Relaxed structures: BeCdSe2

One point defect at a time was put into BeCdSe2: Be vacancy; Cd vacancy; Li interstitial. The perfect cell has 32 atoms. Its lattice was held, and the atoms relaxed.

A neutral Be vacancy in BeCdSe2 (I-42d), 32-atom cell, spin-polarized, relaxed in r2SCAN (VASP):
{"group": "I-4", "cell": {"a": 8.114, "c": 21.641}, "sites": [["Be", "2b", 0, 0, 0.5], ["Be", "2c", 0, 0.5, 0.25], ["Be", "2d", 0, 0.5, 0.75], ["Be", "8g", 0.248, 0.2497, 0.6249], ["Cd", "4e", 0, 0, 0.2485], ["Cd", "4f", 0, 0.5, 0.5037], ["Cd", "8g", 0.2465, 0.248, 0.8765], ["Se", "8g", 0.027, 0.278, 0.6882], ["Se", "8g", 0.0278, 0.7779, 0.4378], ["Se", "8g", 0.0303, 0.2808, 0.1874], ["Se", "8g", 0.0327, 0.7803, 0.936]]}

A neutral Be vacancy in BeCdSe2 (I-42d), 32-atom cell, spin-polarized, relaxed in PBEsol (Quantum ESPRESSO) (doubtful):
{"group": "I-4", "cell": {"a": 8.034, "c": 21.538}, "sites": [["Be", "2b", 0, 0, 0.5], ["Be", "2c", 0, 0.5, 0.25], ["Be", "2d", 0, 0.5, 0.75], ["Be", "8g", 0.2481, 0.7493, 0.8753], ["Cd", "4e", 0, 0, 0.2485], ["Cd", "4f", 0, 0.5, 0.5048], ["Cd", "8g", 0.2453, 0.2497, 0.8767], ["Se", "8g", 0.0281, 0.2777, 0.6881], ["Se", "8g", 0.0285, 0.7771, 0.4381], ["Se", "8g", 0.0294, 0.2807, 0.1872], ["Se", "8g", 0.0316, 0.7871, 0.9373]]}

A neutral Cd vacancy in BeCdSe2 (I-42d), 32-atom cell, spin-polarized, relaxed in r2SCAN (VASP):
{"group": "I-4", "cell": {"a": 8.114, "c": 21.641}, "sites": [["Be", "4e", 0, 0, 0.2512], ["Be", "4f", 0, 0.5, 0.5054], ["Be", "8g", 0.2424, 0.7494, 0.1256], ["Cd", "2a", 0, 0, 0], ["Cd", "2c", 0, 0.5, 0.25], ["Cd", "2d", 0, 0.5, 0.75], ["Cd", "8g", 0.2466, 0.2467, 0.6241], ["Se", "8g", 0.0247, 0.7808, 0.1886], ["Se", "8g", 0.0301, 0.2765, 0.9359], ["Se", "8g", 0.0303, 0.2983, 0.4364], ["Se", "8g", 0.0326, 0.7797, 0.6867]]}

A neutral Cd vacancy in BeCdSe2 (I-42d), 32-atom cell, spin-polarized, relaxed in PBEsol (Quantum ESPRESSO) (doubtful):
{"group": "I-4", "cell": {"a": 8.034, "c": 21.538}, "sites": [["Be", "4e", 0, 0, 0.2498], ["Be", "4f", 0, 0.5, 0.5036], ["Be", "8g", 0.2457, 0.746, 0.1239], ["Cd", "2a", 0, 0, 0], ["Cd", "2c", 0, 0.5, 0.25], ["Cd", "2d", 0, 0.5, 0.75], ["Cd", "8g", 0.2433, 0.7545, 0.3772], ["Se", "8g", 0.025, 0.7786, 0.187], ["Se", "8g", 0.0291, 0.2773, 0.936], ["Se", "8g", 0.0302, 0.2848, 0.4401], ["Se", "8g", 0.0323, 0.7801, 0.6873]]}

A neutral Li interstitial in BeCdSe2 (I-42d), 32-atom cell, relaxed in r2SCAN (VASP):
33
Lattice="5.7373 5.7373 0 -5.7373 5.7373 0 0 -5.7373 10.8203" pbc="T T T"
Be -2.869 2.869 0.063
Be 2.869 2.869 0.088
Cd 0 5.737 0.089
Cd 0 0 0.358
Se 1.779 4.299 1.421
Se -1.779 7.175 1.421
Se -1.836 1.48 1.478
Se -3.902 4.257 1.478
Cd -0.008 2.89 2.782
Be -2.847 5.738 2.784
Be 2.847 5.737 2.784
Cd 0.008 8.585 2.782
Se 1.423 1.079 4.098
Se -1.43 4.659 4.145
Se 4.315 4.658 4.098
Se 1.43 6.816 4.145
Cd 2.869 2.869 5.372
Be 0 0 5.459
Cd -2.869 2.869 5.466
Be 0 5.737 5.465
Se 1.066 -1.453 6.797
Se -1.066 1.453 6.797
Se 4.624 1.455 6.81
Se 1.113 4.282 6.81
Be 0.005 -2.84 8.181
Cd -2.759 -0.005 8.179
Cd 2.759 0.005 8.179
Be -0.005 2.84 8.181
Li 0 5.737 8.406
Se -4.312 1.753 9.54
Se -1.425 3.984 9.54
Se -1.407 -1.799 9.556
Se 1.407 1.799 9.556

A neutral Li interstitial in BeCdSe2 (I-42d), 32-atom cell, relaxed in PBEsol (Quantum ESPRESSO):
33
Lattice="5.681 5.681 0 -5.681 5.681 0 0 -5.681 10.769" pbc="T T T"
Be -2.84 2.841 0.056
Be 2.84 2.84 0.095
Cd 0 5.681 0.083
Cd 0 0 0.341
Se 1.76 4.261 1.417
Se -1.76 7.101 1.417
Se -1.812 1.467 1.468
Se -3.869 4.214 1.468
Cd -0.006 2.865 2.771
Be -2.822 5.68 2.77
Be 2.822 5.682 2.77
Cd 0.006 8.497 2.771
Se 1.403 1.066 4.077
Se -1.417 4.614 4.125
Se 4.278 4.615 4.077
Se 1.417 6.748 4.125
Cd 2.84 2.84 5.332
Be 0 0 5.441
Cd -2.84 2.841 5.434
Be 0 5.681 5.449
Se 1.065 -1.436 6.769
Se -1.065 1.436 6.769
Se 4.58 1.453 6.769
Se 1.101 4.228 6.769
Be 0.009 -2.815 8.143
Cd -2.748 -0.009 8.14
Cd 2.748 0.009 8.14
Be -0.009 2.815 8.143
Li 0 5.681 8.377
Se -1.394 -1.779 9.508
Se -4.268 1.741 9.506
Se 1.394 1.779 9.508
Se -1.413 3.94 9.506
